Relaxed structures: In2BiS4

A uniaxial stress strained In2BiS4 along [010]. Positive strain is tensile. Indices refer to the conventional cell of the ordered crystal (Imma). On the cubic axes of the simpler crystal in which In and Bi aren't told apart, [010] is of the type <110>. The atoms and the rest of the lattice relaxed, so that the only stress is the imposed one.

In2BiS4 (Imma), unstable to distortion according to a learned potential, relaxed in PBEsol (GPAW):
{"group": "Imma", "cell": {"a": 7.89, "b": 8.018, "c": 11.245}, "sites": [["Bi", "4a", 0, 0, 0], ["In", "4d", 0.25, 0.25, 0.75], ["In", "4e", 0, 0.25, 0.3682], ["S", "8h", 0, 0.0239, 0.7504], ["S", "8i", 0.2486, 0.25, 0.9886]]}

In2BiS4 (Imma), +1.5% uniaxial strain along [010], relaxed in r2SCAN (VASP):
{"group": "Imma", "cell": {"a": 7.896, "b": 8.225, "c": 11.229}, "sites": [["Bi", "4a", 0, 0, 0], ["In", "4d", 0.25, 0.25, 0.75], ["In", "4e", 0, 0.25, 0.3645], ["S", "8h", 0, 0.0274, 0.7489], ["S", "8i", 0.246, 0.25, 0.9907]]}

In2BiS4 (Imma), +1.5% uniaxial strain along [010], relaxed in PBEsol (GPAW):
{"group": "Imma", "cell": {"a": 7.857, "b": 8.138, "c": 11.147}, "sites": [["Bi", "4a", 0, 0, 0], ["In", "4d", 0.25, 0.25, 0.75], ["In", "4e", 0, 0.25, 0.3652], ["S", "8h", 0, 0.0267, 0.7486], ["S", "8i", 0.2465, 0.25, 0.9904]]}

In2BiS4 (Imma), +3% uniaxial strain along [010], relaxed in r2SCAN (VASP):
{"group": "Imma", "cell": {"a": 7.853, "b": 8.347, "c": 11.124}, "sites": [["Bi", "4a", 0, 0, 0], ["In", "4d", 0.25, 0.25, 0.75], ["In", "4e", 0, 0.25, 0.3606], ["S", "8h", 0, 0.0308, 0.7471], ["S", "8i", 0.2441, 0.25, 0.9926]]}

In2BiS4 (Imma), +3% uniaxial strain along [010], relaxed in PBEsol (GPAW):
{"group": "Imma", "cell": {"a": 7.819, "b": 8.258, "c": 11.038}, "sites": [["Bi", "4a", 0, 0, 0], ["In", "4d", 0.25, 0.25, 0.75], ["In", "4e", 0, 0.25, 0.3614], ["S", "8h", 0, 0.0298, 0.7466], ["S", "8i", 0.2444, 0.25, 0.9925]]}

In2BiS4 (Imma), +4.5% uniaxial strain along [010], relaxed in r2SCAN (VASP):
{"group": "Imma", "cell": {"a": 7.819, "b": 8.468, "c": 11.007}, "sites": [["Bi", "4a", 0, 0, 0], ["In", "4d", 0.25, 0.25, 0.75], ["In", "4e", 0, 0.25, 0.357], ["S", "8h", 0, 0.0339, 0.745], ["S", "8i", 0.2418, 0.25, 0.9948]]}

In2BiS4 (Imma), +4.5% uniaxial strain along [010], relaxed in PBEsol (GPAW):
{"group": "Imma", "cell": {"a": 7.784, "b": 8.378, "c": 10.915}, "sites": [["Bi", "4a", 0, 0, 0], ["In", "4d", 0.25, 0.25, 0.75], ["In", "4e", 0, 0.25, 0.3575], ["S", "8h", 0, 0.0326, 0.7443], ["S", "8i", 0.2421, 0.25, 0.9949]]}

In2BiS4 (Imma), +4.5% uniaxial strain along [010], other dimensions held, relaxed in r2SCAN (VASP):
{"group": "Imma", "cell": {"a": 7.935, "b": 8.468, "c": 11.322}, "sites": [["Bi", "4a", 0, 0, 0], ["In", "4d", 0.25, 0.25, 0.75], ["In", "4e", 0, 0.25, 0.3633], ["S", "8h", 0, 0.0342, 0.7492], ["S", "8i", 0.2423, 0.25, 0.9902]]}

In2BiS4 (Imma), +4.5% uniaxial strain along [010], other dimensions held, relaxed in PBEsol (GPAW):
{"group": "Imma", "cell": {"a": 7.89, "b": 8.378, "c": 11.245}, "sites": [["Bi", "4a", 0, 0, 0], ["In", "4d", 0.25, 0.25, 0.75], ["In", "4e", 0, 0.25, 0.3637], ["S", "8h", 0, 0.0312, 0.7488], ["S", "8i", 0.2431, 0.25, 0.9902]]}
